Monoclinic Na4AlGaF10 from first principles

This crystal was modelled from Ag2AlF5 (Immm) by replacing Ag by Na, then replacing 50% of the Al by Ga in an ordered pattern.

Method
We optimised the atoms and lattice with plane-wave HSE06 in VASP, keeping the symmetry. For comparison we relaxed it with r2SCAN (VASP) and the machine-learned potential SevenNet-0+D3(BJ).

Computing times, on virtual CPUs of a shared AMD EPYC server
Method | k-points | One run
HSE06 (VASP) | 3×3×3 | 14 min on 16 CPUs
r2SCAN (VASP) | 5×5×4 | 3.6 min on 16 CPUs
mBJ (VASP) | 5×5×4 | 5.7 min on 4 CPUs
N12-SX (VASP) | 3×3×2 | 3.7 min on 16 CPUs
HSE06+BSE (VASP) | 4×4×4 | 17 min on 16 CPUs
SevenNet-0+D3(BJ) | n/a | under 1 s on 1 CPU
One run is the wall time to compute the 16-atom cell from scratch, at fixed geometry with those k-points, plus any analysis of its bands, orbitals and charges, which differs between methods. Semilocal runs correct the energies, forces and stresses of HSE06 (VASP) for a coarse k-mesh, and a single run's time leaves them out. The time of a method with +BSE in its name includes its semilocal bands and screening, but not the run whose gap it borrows.

The HSE06 k-mesh is coarse, which can put its gap about 0.05 eV off.

Structure
{"space_group": "C2/m (No. 12)", "abc_angstrom": [6.536, 10.276, 6.554], "angles": [90, 111.13, 90], "sites": [["F", "4i", 0.2732, 0, 0.239], ["F", "8j", 0.3879, 0.3673, 0.1293], ["F", "8j", 0.129, 0.3747, 0.3956], ["Ga", "2a", 0, 0, 0], ["Al", "2d", 0, 0.5, 0.5], ["Na", "4h", 0, 0.1826, 0.5], ["Na", "4g", 0, 0.3239, 0]]}

Na has 6 F at 2.33 to 2.48 Å; Al has 6 F at 1.80 to 1.82 Å; Ga has 6 F at 1.89 to 1.90 Å.

Stability
At 0 K, SevenNet-0+D3(BJ) finds no imaginary vibration at the zone centre.

Properties
Property | HSE06 | r2SCAN | SevenNet-0+D3(BJ)
Band gap (eV) | 8.09 | 6.71 | n/a
Formation energy (eV/atom) | −3.116 | −3.253 | −2.995
Volume per atom (Å³) | 12.83 | 12.42 | 12.81
Bulk modulus (GPa) | n/a | n/a | 50
Harmonic-mean electron mass (m_e) | n/a | 0.604 | n/a

In HSE06 the gap is indirect; the conduction edge is mainly Na s, Ga s and F s. AK13 in the program VASP disagrees on the harmonic-mean electron mass, giving 1.520 m_e. mBJ in the program VASP disagrees on the band gap, giving 10.45 eV. Excitons were added by the Bethe-Salpeter equation (HSE06+BSE, in VASP), on PBEsol bands moved rigidly to the gap of HSE06. A supercell's folded zone can make an indirect gap and its exciton count as direct. In tests, such excitons' binding energies lay up to 35% above those of published calculations. The ions are held still. In a polar crystal their screening weakens the real binding, at times severalfold if it is well under 1 eV. The equation's k-mesh and limited bands can put its refractive index 5% off, or 10% near the absorption edge. HSE06's gap is often 1 to 3 eV too narrow in a wide-gap crystal, and about 1 eV in a thin film, which puts the excitons too low by as much, and an index up to 15% too high. In HSE06+BSE, the lowest direct exciton's binding energy is 2.18 eV, the lowest bright exciton's energy is 6.45 eV and the mean refractive index at 589 nm is 1.40. The binding energy counts from the smallest direct gap, and that exciton is dark or weak.